Tetragonal Y2ZrZn from first principles

This crystal was built from Sc2ZrZn (P4mm) by replacing Sc by Y.

How was it computed?
Structure relaxed by r2SCAN in our DFT code. Relaxed separately: PBEsol (our DFT code).

Computing times, on virtual CPUs of a shared AMD EPYC server
Method | k-points | One run
r2SCAN (our DFT code) | 12×12×5 | 44 s on 1 CPU
PBEsol (our DFT code) | 12×12×5 | 36 s on 1 CPU
r2SCAN+SOC (our DFT code) | 12×12×5 | 70 s on 1 CPU
HSE06 (our DFT code) | 10×10×4 | 42 s on 4 CPUs
One run is the wall time to compute the 4-atom cell from scratch, at fixed geometry with those k-points, plus any analysis of its bands, orbitals and charges, which differs between methods.

The plasma energy is the unscreened one, from the bands' slopes on the Fermi surface, which was sampled on a fine grid of its own, and not on the k-mesh. It is not the plasmon's energy, which is shifted by transitions between bands. Among metals that have been measured, Drude fits to optical data mostly come within 10% of such values for simple and noble metals. They are up to about 40% lower for transition metals and their compounds, and lower still for strongly correlated ones. The mean over directions is a root mean square. The product ρλ of resistivity and mean free path follows from the Fermi surface alone, which was sampled on a fine grid of its own, and not on the k-mesh. It assumes one mean free path λ for all electrons, and gives neither ρ nor λ by itself. The smaller it is, the less resistivity a thin film's or wire's surfaces add. As a guide to real films it is rough: among metals that have been measured, fits to resistivity against thickness match it for some, and are larger for most, at times tenfold. The mean over directions is a harmonic one, and can be far from the value in any one direction: here the values in the basal plane and along c differ by a factor of up to 1.7.

Where are the atoms?
data_Y2ZrZn
_symmetry_space_group_name_H-M 'P4mm'
_symmetry_Int_Tables_number 99
_cell_length_a 3.466
_cell_length_b 3.466
_cell_length_c 8.505
_cell_angle_alpha 90
_cell_angle_beta 90
_cell_angle_gamma 90
loop_
_atom_site_label
_atom_site_fract_x
_atom_site_fract_y
_atom_site_fract_z
Y1 0 0 0.9841
Y2 0.5 0.5 0.3174
Zn1 0.5 0.5 0.7612
Zr1 0 0 0.5814

What does the calculation predict?
Property | Method and value
Formation energy (eV/atom) | r2SCAN gives −0.104, PBEsol gives −0.098
Volume per atom (Å³) | r2SCAN gives 25.54, PBEsol gives 24.13
Drude plasma energy (mean over directions), in eV | r2SCAN gives 2.81, PBEsol gives 3.20
Resistivity times mean free path, ρλ (mean over directions), in 10⁻¹⁶ Ω m² | r2SCAN gives 13.5, PBEsol gives 12.9

It has no band gap in r2SCAN, and the states at the Fermi level are mainly Y d and Zr d. It has none in HSE06 either. TM in the program VASP has no result, as its relaxation didn't settle in 14 steps.

What is known of its stability?
At 0 K, r2SCAN finds no imaginary vibration in a supercell of 128 atoms.